Monoclinic HfSnS2Se2 from first principles

The starting structure is that of SnSe2 (P-3m1), with half of the Sn replaced by Hf and half of the Se replaced by S in one ordered arrangement.

GPAW relaxed the cell in PBE+D3(BJ), with GPAW's PBE PAW data sets, plane waves to 550 eV, Gaussian smearing of 0.02 eV, D3(BJ) dispersion. A copy was also relaxed with the machine-learned potential PET-OMat-S+D3(BJ).

Computing times, on virtual CPUs of a shared server
Method | k-points | One run
PBE+D3(BJ) (GPAW) | 4×7×4 | 90 s on 2 CPUs
r2SCAN (VASP) | 4×7×4 | not given
HSEsol (VASP) | 3×4×2 | not given
PET-OMat-S+D3(BJ) | n/a | under 1 s on 1 CPU
One run is the wall time to compute the 6-atom cell from scratch, at fixed geometry with those k-points, plus any analysis of its bands, orbitals and charges, which differs between methods.

The formation energy's elemental references include the S8 molecule.

data_HfSnS2Se2
_symmetry_space_group_name_H-M 'Pm'
_symmetry_Int_Tables_number 6
_cell_length_a 5.976
_cell_length_b 3.669
_cell_length_c 6.543
_cell_angle_alpha 90
_cell_angle_beta 90.89
_cell_angle_gamma 90
loop_
_atom_site_label
_atom_site_fract_x
_atom_site_fract_y
_atom_site_fract_z
S1 0.754 0 0.3367
S2 0.7466 0.5 0.829
Se1 0.2595 0.5 0.1522
Se2 0.2621 0 0.6883
Sn1 0.0151 0.5 0.4915
Hf1 0.9626 0 0.0023

Hf has 3 S at 2.50 to 2.54 and 3 Se at 2.72 to 2.75 Å; Sn has 3 S at 2.60 to 2.75 and 3 Se at 2.67 to 2.68 Å.

Property | Method and value
Formation energy (eV/atom) | PBE+D3(BJ) gives −0.933, PET-OMat-S+D3(BJ) gives −0.938
Volume per atom (Å³) | PBE+D3(BJ) gives 23.90, PET-OMat-S+D3(BJ) gives 23.76
Bulk modulus (GPa) | PET-OMat-S+D3(BJ) gives 33

It has no band gap in PBE+D3(BJ).

At 0 K, PET-OMat-S+D3(BJ) finds no imaginary vibration in a supercell of 48 atoms.